Relaxed structures: Cu2InAlSSe3

In Cu2InAlSSe3, every S atom was replaced by O or Te. Each began in the structure of Cu2InAlSSe3, and the atoms and the lattice relaxed within its symmetry.

Cu2InAlOSe3 (P1), relaxed in PBEsol:
8
Lattice="5.3777 0.0092 0.0169 -0.0059 5.3979 -0.0084 -2.6507 -2.6908 5.3515" pbc="T T T"
Cu 0.086 0.166 0.113
Al 2.397 2.457 0.09
O 1.434 1.411 1.166
Se 4.03 3.889 1.211
Cu 0.111 2.396 2.398
In 2.44 0.089 2.544
Se 1.184 -1.57 4.042
Se -1.312 1.401 4.035

Cu2InAlTeSe3 (P1), relaxed in PBEsol:
8
Lattice="5.774 0.0158 -0.024 -0.0003 5.7573 -0.0271 -2.8909 -2.8911 5.786" pbc="T T T"
Te 1.237 1.449 1.294
Se 4.389 4.158 1.255
In 2.886 -0.137 2.838
Cu -0.141 2.866 2.887
Se 1.3 -1.612 4.327
Se -1.419 1.45 4.33
Al 0.009 -0.025 5.641
Cu 2.755 2.72 5.611

Cu2InAlTeSe3 (P1), relaxed in HSE06:
8
Lattice="5.8415 0.0124 -0.0232 -0.004 5.8454 -0.0377 -2.9218 -2.944 5.8283" pbc="T T T"
Te 1.3 1.469 1.3
Se 4.38 4.217 1.26
In 2.913 -0.141 2.853
Cu -0.14 2.902 2.897
Se 1.32 -1.581 4.359
Se -1.427 1.4 4.353
Cu 2.79 2.75 5.648
Al 0.006 -0.037 5.679
